Crystal record: HfSi5N8 (I-4)

This crystal was derived from GeSi5N8 (I-4; itself made from Si3N4 by substitution) by replacing Ge by Hf.

Method
The geometry is from LDA (our DFT code, 420 eV cutoff) under symmetry constraints. Single-point runs followed with the hybrid B3LYP (VASP) and GLLB-SC (GPAW). Values from the machine-learned potential PET-MAD-S 1.6 follow a separate relaxation.

Computing times, on virtual CPUs of a shared Intel Xeon (Granite Rapids) server
Method | k-points | One run
LDA (our DFT code) | 6×6×6 | 70 s on 1 CPU
GLLB-SC (GPAW) | 6×6×6 | not given
B3LYP (VASP) | 3×3×3 | not given
PET-MAD-S 1.6 | n/a | under 1 s on 1 CPU
One run is the wall time to compute the 14-atom cell from scratch, at fixed geometry with those k-points, plus any analysis of its bands, orbitals and charges, which differs between methods.

The B3LYP k-mesh misses a band edge, which was reached by a step of 0.24 eV along the LDA bands. In LDA, the conduction edge lies off the points of symmetry and was only roughly located, which at times puts the electron mass 10% or more off.

Structure
data_HfSi5N8
_symmetry_space_group_name_H-M 'I-4'
_symmetry_Int_Tables_number 82
_cell_length_a 6.627
_cell_length_b 6.627
_cell_length_c 6.538
_cell_angle_alpha 90
_cell_angle_beta 90
_cell_angle_gamma 90
loop_
_atom_site_label
_atom_site_fract_x
_atom_site_fract_y
_atom_site_fract_z
N1 0.257 0.0407 0.4186
N2 0.0364 0.776 0.1478
Si1 0.1132 0.2477 0.3717
Si2 0 0 0
Hf1 0.5 0 0.25

Hf has 4 N at 1.97 Å; Si has 4 N at 1.70 to 1.80 Å.

Properties
Property | Method and value
Band gap (eV) | LDA gives 3.39, B3LYP gives 5.33, GLLB-SC gives 5.89
Formation energy (eV/atom) | LDA gives −1.316, PET-MAD-S 1.6 gives −1.196
Volume per atom (Å³) | LDA gives 10.25, PET-MAD-S 1.6 gives 10.45
Mean static permittivity | LDA gives 13.9
Harmonic-mean electron mass (m_e) | LDA gives 0.874, GLLB-SC gives 0.482
Harmonic-mean hole mass (m_e) | GLLB-SC gives 2.21

In LDA the gap is indirect; the valence edge is mainly N p; the conduction edge is mainly Si p and Hf d. The tight-binding model GFN1-xTB disagrees on the harmonic-mean electron mass, giving 4.353 m_e.

Stability
At 0 K, LDA finds it unstable against strain.